Relaxed structures: SnSi2

The amount of As in SnSi2 was varied, by putting it in place of one Si atom (next to 4 Si) in cells of 30, 12 and 6 atoms. In each cell the atoms and the lattice relaxed.

As substituting for Si (next to 4 Si) in SnSi2 (I-4m2), 5% As, spin-polarized, relaxed in PBE (GPAW):
{"group": "I-4", "cell": {"a": 9.317, "c": 17.552}, "sites": [["As", "2c", 0, 0.5, 0.25], ["Si", "2b", 0, 0, 0.5], ["Si", "4e", 0, 0, 0.1777], ["Si", "8g", 0.0964, 0.7993, 0.7505], ["Si", "8g", 0.0995, 0.3009, 0.9998], ["Si", "8g", 0.1014, 0.3011, 0.6778], ["Si", "8g", 0.104, 0.2915, 0.3246], ["Sn", "4f", 0, 0.5, 0.5889], ["Sn", "8g", 0.0995, 0.8012, 0.088], ["Sn", "8g", 0.1018, 0.8005, 0.4118]]}

As substituting for Si (next to 4 Si) in SnSi2 (I-4m2), 12.5% As, relaxed in PBE (GPAW):
{"group": "C222", "cell": {"a": 5.95, "b": 17.427, "c": 5.95}, "sites": [["As", "2b", 0, 0.5, 0], ["Si", "2d", 0, 0, 0.5], ["Si", "4k", 0.25, 0.25, 0.2482], ["Si", "8l", 0.2417, 0.0735, 0.7411], ["Sn", "4g", 0, 0.1612, 0], ["Sn", "4h", 0, 0.3379, 0.5]]}

As substituting for Si (next to 4 Si) in SnSi2 (I-4m2), 25% As, relaxed in PBE (GPAW):
6
Lattice="0 -4.3208 0 -4.3208 0 0 2.1604 -2.1604 -8.3831" pbc="T T T"
Si -2.16 -4.321 -7.177
Sn -2.16 -2.16 -5.688
Si 0 -2.16 -4.192
Sn 0 -4.321 -2.695
Si -2.16 -4.321 -1.206
As -2.16 -2.16 0
